Relaxed structures: SrGaAl2Si

In SrGaAl2Si, one Ga atom in 8 was replaced by In, Sn or Au. All runs used one cell of 40 atoms, in which the atoms and the lattice relaxed.

In substituting for Ga in SrGaAl2Si (P-3m1), 1 in 8, relaxed in r2SCAN:
{"group": "P3m1", "cell": {"a": 8.357, "c": 15.537}, "sites": [["Al", "1a", 0, 0, 0.1851], ["Al", "1a", 0, 0, 0.6978], ["Al", "1b", "1/3", "2/3", 0.2987], ["Al", "1b", "1/3", "2/3", 0.812], ["Al", "3d", 0.0025, 0.5013, 0.1882], ["Al", "3d", 0.3339, 0.167, 0.8103], ["Al", "3d", 0.353, 0.1765, 0.2967], ["Al", "3d", 0.5002, 0.0003, 0.7002], ["Ga", "1b", "1/3", "2/3", 0.6428], ["Ga", "3d", 0.0062, 0.5031, 0.3624], ["Ga", "3d", 0.3361, 0.1681, 0.6396], ["In", "1a", 0, 0, 0.3655], ["Si", "1a", 0, 0, 0.8631], ["Si", "1b", "1/3", "2/3", 0.1331], ["Si", "3d", 0.3346, 0.1673, 0.1337], ["Si", "3d", 0.5001, 0.0003, 0.865], ["Sr", "1c", "2/3", "1/3", 0.4985], ["Sr", "1c", "2/3", "1/3", 0.9979], ["Sr", "3d", 0.1665, 0.333, 0.9984], ["Sr", "3d", 0.1697, 0.3395, 0.5073]]}

In substituting for Ga in SrGaAl2Si (P-3m1), 1 in 8, relaxed in PBE:
{"group": "P3m1", "cell": {"a": 8.391, "c": 15.614}, "sites": [["Al", "1a", 0, 0, 0.1842], ["Al", "1a", 0, 0, 0.6978], ["Al", "1b", "1/3", "2/3", 0.2964], ["Al", "1b", "1/3", "2/3", 0.8137], ["Al", "3d", 0.0026, 0.5013, 0.1866], ["Al", "3d", 0.3341, 0.167, 0.8114], ["Al", "3d", 0.3541, 0.177, 0.2959], ["Al", "3d", 0.5001, 0.0002, 0.7012], ["Ga", "1b", "1/3", "2/3", 0.6428], ["Ga", "3d", 0.0081, 0.504, 0.3633], ["Ga", "3d", 0.3373, 0.1686, 0.6391], ["In", "1a", 0, 0, 0.3661], ["Si", "1a", 0, 0, 0.8637], ["Si", "1b", "1/3", "2/3", 0.1309], ["Si", "3d", 0.3343, 0.1671, 0.1325], ["Si", "3d", 0.5002, 0.0005, 0.8664], ["Sr", "1c", "2/3", "1/3", 0.4976], ["Sr", "1c", "2/3", "1/3", 0.998], ["Sr", "3d", 0.1663, 0.3326, 0.998], ["Sr", "3d", 0.1697, 0.3394, 0.5085]]}

Sn substituting for Ga in SrGaAl2Si (P-3m1), 1 in 8, relaxed in r2SCAN:
{"group": "P3m1", "cell": {"a": 8.381, "c": 15.439}, "sites": [["Al", "1a", 0, 0, 0.1818], ["Al", "1a", 0, 0, 0.6977], ["Al", "1b", "1/3", "2/3", 0.3018], ["Al", "1b", "1/3", "2/3", 0.8115], ["Al", "3d", 0.0023, 0.5012, 0.1892], ["Al", "3d", 0.3336, 0.1668, 0.8102], ["Al", "3d", 0.3512, 0.1756, 0.3003], ["Al", "3d", 0.5001, 0.0003, 0.699], ["Ga", "1b", "1/3", "2/3", 0.6411], ["Ga", "3d", 0.0036, 0.5018, 0.3625], ["Ga", "3d", 0.3348, 0.1674, 0.6383], ["Si", "1a", 0, 0, 0.8638], ["Si", "1b", "1/3", "2/3", 0.1345], ["Si", "3d", 0.3346, 0.1673, 0.1347], ["Si", "3d", 0.5002, 0.0004, 0.8648], ["Sn", "1a", 0, 0, 0.3617], ["Sr", "1c", "2/3", "1/3", 0.4981], ["Sr", "1c", "2/3", "1/3", 0.9999], ["Sr", "3d", 0.1669, 0.3339, 0.9994], ["Sr", "3d", 0.1699, 0.3399, 0.5043]]}

Sn substituting for Ga in SrGaAl2Si (P-3m1), 1 in 8, relaxed in PBE:
{"group": "P3m1", "cell": {"a": 8.418, "c": 15.503}, "sites": [["Al", "1a", 0, 0, 0.1808], ["Al", "1a", 0, 0, 0.6978], ["Al", "1b", "1/3", "2/3", 0.2999], ["Al", "1b", "1/3", "2/3", 0.8132], ["Al", "3d", 0.0026, 0.5013, 0.1878], ["Al", "3d", 0.3338, 0.1669, 0.8115], ["Al", "3d", 0.3523, 0.1762, 0.2994], ["Al", "3d", 0.5, 0.0001, 0.7001], ["Ga", "1b", "1/3", "2/3", 0.6409], ["Ga", "3d", 0.0052, 0.5026, 0.3634], ["Ga", "3d", 0.3357, 0.1679, 0.6377], ["Si", "1a", 0, 0, 0.8645], ["Si", "1b", "1/3", "2/3", 0.1324], ["Si", "3d", 0.3347, 0.1673, 0.1336], ["Si", "3d", 0.5003, 0.0005, 0.8663], ["Sn", "1a", 0, 0, 0.3618], ["Sr", "1c", "2/3", "1/3", 0.4971], ["Sr", "1c", "2/3", "1/3", 0.9999], ["Sr", "3d", 0.1667, 0.3334, 0.9991], ["Sr", "3d", 0.1698, 0.3396, 0.505]]}

Au substituting for Ga in SrGaAl2Si (P-3m1), 1 in 8, relaxed in r2SCAN:
{"group": "P3m1", "cell": {"a": 8.363, "c": 15.34}, "sites": [["Al", "1a", 0, 0, 0.1807], ["Al", "1a", 0, 0, 0.697], ["Al", "1b", "1/3", "2/3", 0.302], ["Al", "1b", "1/3", "2/3", 0.8109], ["Al", "3d", 0.0031, 0.5016, 0.191], ["Al", "3d", 0.3329, 0.1665, 0.8099], ["Al", "3d", 0.3414, 0.1707, 0.305], ["Al", "3d", 0.5002, 0.0005, 0.6967], ["Au", "1a", 0, 0, 0.3505], ["Ga", "1b", "1/3", "2/3", 0.639], ["Ga", "3d", 0.0055, 0.5027, 0.3638], ["Ga", "3d", 0.333, 0.1665, 0.6375], ["Si", "1a", 0, 0, 0.8643], ["Si", "1b", "1/3", "2/3", 0.1342], ["Si", "3d", 0.3337, 0.1669, 0.1385], ["Si", "3d", 0.5004, 0.0008, 0.8643], ["Sr", "1c", "2/3", "1/3", 0.4992], ["Sr", "1c", "2/3", "1/3", 0.9999], ["Sr", "3d", 0.1674, 0.3347, 0.9988], ["Sr", "3d", 0.1674, 0.3349, 0.502]]}

Au substituting for Ga in SrGaAl2Si (P-3m1), 1 in 8, relaxed in PBE:
{"group": "P3m1", "cell": {"a": 8.397, "c": 15.431}, "sites": [["Al", "1a", 0, 0, 0.1805], ["Al", "1a", 0, 0, 0.6983], ["Al", "1b", "1/3", "2/3", 0.3006], ["Al", "1b", "1/3", "2/3", 0.8121], ["Al", "3d", 0.0027, 0.5014, 0.1896], ["Al", "3d", 0.333, 0.1665, 0.8114], ["Al", "3d", 0.3401, 0.1701, 0.3035], ["Al", "3d", 0.5001, 0.0003, 0.6981], ["Au", "1a", 0, 0, 0.3515], ["Ga", "1b", "1/3", "2/3", 0.638], ["Ga", "3d", 0.0056, 0.5028, 0.3643], ["Ga", "3d", 0.3333, 0.1666, 0.6371], ["Si", "1a", 0, 0, 0.8655], ["Si", "1b", "1/3", "2/3", 0.1329], ["Si", "3d", 0.3338, 0.1669, 0.1369], ["Si", "3d", 0.5003, 0.0006, 0.8656], ["Sr", "1c", "2/3", "1/3", 0.0001], ["Sr", "1c", "2/3", "1/3", 0.4989], ["Sr", "3d", 0.1667, 0.3334, 0.5016], ["Sr", "3d", 0.1672, 0.3345, 0.9991]]}
